Relaxed structures: PtZn7Ag

In PtZn7Ag, every Ag atom was replaced by Ni or Cd. Each began in the structure of PtZn7Ag, and the atoms and the lattice relaxed within its symmetry.

PtZn7Ag (Fmm2), relaxed in r2SCAN+rVV10 (our DFT code):
{"group": "Fmm2", "cell": {"a": 3.844, "b": 11.511, "c": 11.529}, "sites": [["Ag", "4a", 0, 0, 0.6748], ["Pt", "4a", 0, 0, 0.9887], ["Zn", "4a", 0, 0, 0.3357], ["Zn", "8c", 0, 0.1649, 0.5014], ["Zn", "8c", 0, 0.1686, 0.1633], ["Zn", "8c", 0, 0.1727, 0.8356]]}

PtZn7Ag (Fmm2), relaxed in HSEsol (our DFT code):
{"group": "Fmm2", "cell": {"a": 3.854, "b": 11.555, "c": 11.567}, "sites": [["Ag", "4a", 0, 0, 0.6745], ["Pt", "4a", 0, 0, 0.9887], ["Zn", "4a", 0, 0, 0.3362], ["Zn", "8c", 0, 0.1632, 0.5017], ["Zn", "8c", 0, 0.1675, 0.1627], ["Zn", "8c", 0, 0.1718, 0.836]]}

PtZn7Ag (Fmm2), relaxed in WC (SIESTA):
{"group": "Fmm2", "cell": {"a": 3.817, "b": 11.501, "c": 11.454}, "sites": [["Ag", "4a", 0, 0, 0.3254], ["Pt", "4a", 0, 0, 0.0106], ["Zn", "4a", 0, 0, 0.6645], ["Zn", "8c", 0, 0.1672, 0.4987], ["Zn", "8c", 0, 0.17, 0.8357], ["Zn", "8c", 0, 0.1733, 0.1653]]}

PtZn7Ni (Fmm2), relaxed in PBEsol (our DFT code):
{"group": "Fmm2", "cell": {"a": 3.767, "b": 11.278, "c": 11.301}, "sites": [["Ni", "4a", 0, 0, 0.6755], ["Pt", "4a", 0, 0, 0.9933], ["Zn", "4a", 0, 0, 0.3287], ["Zn", "8c", 0, 0.1587, 0.1653], ["Zn", "8c", 0, 0.1625, 0.5059], ["Zn", "8c", 0, 0.1683, 0.83]]}

PtZn7Ni (Fmm2), relaxed in r2SCAN+rVV10 (our DFT code):
{"group": "Fmm2", "cell": {"a": 3.767, "b": 11.263, "c": 11.309}, "sites": [["Ni", "4a", 0, 0, 0.6757], ["Pt", "4a", 0, 0, 0.9934], ["Zn", "4a", 0, 0, 0.3286], ["Zn", "8c", 0, 0.1589, 0.1654], ["Zn", "8c", 0, 0.1626, 0.5058], ["Zn", "8c", 0, 0.1681, 0.83]]}

PtZn7Ni (Fmm2), relaxed in HSEsol (our DFT code):
{"group": "Fmm2", "cell": {"a": 3.797, "b": 11.165, "c": 11.433}, "sites": [["Ni", "4a", 0, 0, 0.6763], ["Pt", "4a", 0, 0, 0.992], ["Zn", "4a", 0, 0, 0.3295], ["Zn", "8c", 0, 0.1568, 0.1646], ["Zn", "8c", 0, 0.1606, 0.5068], ["Zn", "8c", 0, 0.1676, 0.8297]]}

PtZn7Ni (Fmm2), relaxed in HSE06 (our DFT code):
{"group": "Fmm2", "cell": {"a": 3.873, "b": 11.152, "c": 11.692}, "sites": [["Ni", "4a", 0, 0, 0.6766], ["Pt", "4a", 0, 0, 0.9909], ["Zn", "4a", 0, 0, 0.3304], ["Zn", "8c", 0, 0.1555, 0.1641], ["Zn", "8c", 0, 0.1595, 0.5075], ["Zn", "8c", 0, 0.1675, 0.8295]]}

PtZn7Ni (Fmm2), relaxed in WC (SIESTA):
{"group": "Fmm2", "cell": {"a": 3.748, "b": 11.225, "c": 11.229}, "sites": [["Ni", "4a", 0, 0, 0.676], ["Pt", "4a", 0, 0, 0.9945], ["Zn", "4a", 0, 0, 0.3279], ["Zn", "8c", 0, 0.1619, 0.1658], ["Zn", "8c", 0, 0.1649, 0.5048], ["Zn", "8c", 0, 0.1684, 0.8302]]}

PtZn7Cd (Fmm2), relaxed in PBEsol (our DFT code):
{"group": "Fmm2", "cell": {"a": 3.839, "b": 11.672, "c": 11.679}, "sites": [["Cd", "4a", 0, 0, 0.6704], ["Pt", "4a", 0, 0, 0.9914], ["Zn", "4a", 0, 0, 0.3395], ["Zn", "8c", 0, 0.1676, 0.4984], ["Zn", "8c", 0, 0.172, 0.8365], ["Zn", "8c", 0, 0.1731, 0.1644]]}

PtZn7Cd (Fmm2), relaxed in r2SCAN+rVV10 (our DFT code):
{"group": "Fmm2", "cell": {"a": 3.843, "b": 11.676, "c": 11.664}, "sites": [["Cd", "4a", 0, 0, 0.3299], ["Pt", "4a", 0, 0, 0.0089], ["Zn", "4a", 0, 0, 0.6605], ["Zn", "8c", 0, 0.1679, 0.5016], ["Zn", "8c", 0, 0.1721, 0.1635], ["Zn", "8c", 0, 0.1733, 0.8352]]}

PtZn7Cd (Fmm2), relaxed in HSEsol (our DFT code):
{"group": "Fmm2", "cell": {"a": 3.839, "b": 11.749, "c": 11.696}, "sites": [["Cd", "4a", 0, 0, 0.3304], ["Pt", "4a", 0, 0, 0.0087], ["Zn", "4a", 0, 0, 0.6598], ["Zn", "8c", 0, 0.1666, 0.5015], ["Zn", "8c", 0, 0.1714, 0.1633], ["Zn", "8c", 0, 0.1726, 0.8358]]}

PtZn7Cd (Fmm2), relaxed in HSE06 (our DFT code):
{"group": "Fmm2", "cell": {"a": 3.891, "b": 11.919, "c": 11.873}, "sites": [["Cd", "4a", 0, 0, 0.331], ["Pt", "4a", 0, 0, 0.0092], ["Zn", "4a", 0, 0, 0.6591], ["Zn", "8c", 0, 0.1659, 0.5015], ["Zn", "8c", 0, 0.1711, 0.1627], ["Zn", "8c", 0, 0.1725, 0.8361]]}

PtZn7Cd (Fmm2), relaxed in WC (SIESTA):
{"group": "Fmm2", "cell": {"a": 3.825, "b": 11.63, "c": 11.567}, "sites": [["Cd", "4a", 0, 0, 0.3297], ["Pt", "4a", 0, 0, 0.0084], ["Zn", "4a", 0, 0, 0.6614], ["Zn", "8c", 0, 0.1701, 0.5011], ["Zn", "8c", 0, 0.1724, 0.1648], ["Zn", "8c", 0, 0.1738, 0.8344]]}

PtZn7Ni (Fmm2), held on the lattice of PtZn7Ag, relaxed in r2SCAN (our DFT code):
{"group": "Fmm2", "cell": {"a": 3.864, "b": 11.571, "c": 11.583}, "sites": [["Ni", "4a", 0, 0, 0.6772], ["Pt", "4a", 0, 0, 0.9909], ["Zn", "4a", 0, 0, 0.3293], ["Zn", "8c", 0, 0.1552, 0.1642], ["Zn", "8c", 0, 0.159, 0.5074], ["Zn", "8c", 0, 0.1679, 0.8297]]}

PtZn7Ni (Fmm2), held on the lattice of PtZn7Ag, relaxed in PBEsol (our DFT code):
{"group": "Fmm2", "cell": {"a": 3.839, "b": 11.524, "c": 11.52}, "sites": [["Ni", "4a", 0, 0, 0.3235], ["Pt", "4a", 0, 0, 0.0086], ["Zn", "4a", 0, 0, 0.6707], ["Zn", "8c", 0, 0.1556, 0.8356], ["Zn", "8c", 0, 0.1597, 0.4928], ["Zn", "8c", 0, 0.168, 0.1702]]}

PtZn7Ni (Fmm2), held on the lattice of PtZn7Ag, relaxed in r2SCAN+rVV10 (our DFT code):
{"group": "Fmm2", "cell": {"a": 3.845, "b": 11.511, "c": 11.53}, "sites": [["Ni", "4a", 0, 0, 0.6767], ["Pt", "4a", 0, 0, 0.9916], ["Zn", "4a", 0, 0, 0.3291], ["Zn", "8c", 0, 0.156, 0.1644], ["Zn", "8c", 0, 0.1598, 0.507], ["Zn", "8c", 0, 0.1678, 0.8298]]}

PtZn7Ni (Fmm2), held on the lattice of PtZn7Ag, relaxed in HSEsol (our DFT code):
{"group": "Fmm2", "cell": {"a": 3.852, "b": 11.556, "c": 11.57}, "sites": [["Ni", "4a", 0, 0, 0.6775], ["Pt", "4a", 0, 0, 0.9904], ["Zn", "4a", 0, 0, 0.3297], ["Zn", "8c", 0, 0.1537, 0.1636], ["Zn", "8c", 0, 0.157, 0.5078], ["Zn", "8c", 0, 0.1671, 0.8299]]}

PtZn7Ni (Fmm2), held on the lattice of PtZn7Ag, relaxed in HSE06 (our DFT code):
{"group": "Fmm2", "cell": {"a": 3.909, "b": 11.699, "c": 11.737}, "sites": [["Ni", "4a", 0, 0, 0.6782], ["Pt", "4a", 0, 0, 0.9894], ["Zn", "4a", 0, 0, 0.3301], ["Zn", "8c", 0, 0.1525, 0.1631], ["Zn", "8c", 0, 0.1556, 0.5082], ["Zn", "8c", 0, 0.1671, 0.8299]]}

PtZn7Ni (Fmm2), held on the lattice of PtZn7Ag, relaxed in WC (SIESTA):
{"group": "Fmm2", "cell": {"a": 3.818, "b": 11.5, "c": 11.446}, "sites": [["Ni", "4a", 0, 0, 0.3231], ["Pt", "4a", 0, 0, 0.0068], ["Zn", "4a", 0, 0, 0.672], ["Zn", "8c", 0, 0.1597, 0.8349], ["Zn", "8c", 0, 0.1631, 0.4945], ["Zn", "8c", 0, 0.1682, 0.1698]]}
